Orthorhombic Nb3AsP2 from first principles

Nb3AsP2 was modelled from Nb3AsP2 (C2; itself made from NbP by substitution) by rearranging the P and As atoms into a pattern of space group Fdd2.

Structure relaxed by r2SCAN in the program VASP. Relaxed separately: PBEsol (VASP), the machine-learned potential PET-OMat-S and LDA (GPAW).

Computing times, on virtual CPUs of a shared Intel Xeon server
Method | k-points | One run
r2SCAN (VASP) | 6×6×4 | not given
r2SCAN (GPAW) | 6×6×4 | 8 min on 8 CPUs
PBEsol (VASP) | 6×6×4 | not given
LDA (GPAW) | 6×6×4 | 3.1 min on 6 CPUs
LAK (VASP) | 6×6×4 | not given
HSE06 (VASP) | 3×3×2 | not given
PET-OMat-S | n/a | under 1 s on 1 CPU
One run is the wall time to compute the 12-atom cell from scratch, at fixed geometry with those k-points, plus any analysis of its bands, orbitals and charges, which differs between methods.

The formation energy's elemental references include orthorhombic P.

Method | Formation energy (eV/atom) | Volume per atom (Å³) | Bulk modulus (GPa) | Highest TO phonon at Γ (cm⁻¹)
r2SCAN | −0.990 | 16.47 | n/a | n/a
PBEsol | −0.975 | 16.06 | n/a | 400
PET-OMat-S | −0.865 | 16.73 | 176 | 377
LDA | −1.000 | 15.77 | n/a | n/a

It has no band gap in r2SCAN.

At 0 K, PBEsol finds no imaginary vibration at the zone centre. In r2SCAN another ordering, of space group C2, lies 5 meV/atom lower.

The crystal is orthorhombic (Fdd2). Its primitive cell in POSCAR format:
Nb3AsP2
1.0
2.3874 -5.7813 -0.0101
2.3874 5.7813 -0.0101
-2.357 0 7.1703
P As Nb
4 2 6
Direct
0.5743 0.0752 0.663
0.9935 0.9944 0.5014
0.2515 0.7524 0.0014
0.3323 0.3332 0.163
0.9134 0.4134 0.3322
0.6634 0.6634 0.8322
0.1559 0.4941 0.6691
0.569 0.4072 0.4953
0.4985 0.8282 0.3322
0.9195 0.7577 0.1691
0.8326 0.1708 0.9953
0.2485 0.0782 0.8322

Nb has 2 As at 2.58 to 2.59 and 4 P at 2.54 to 2.58 Å.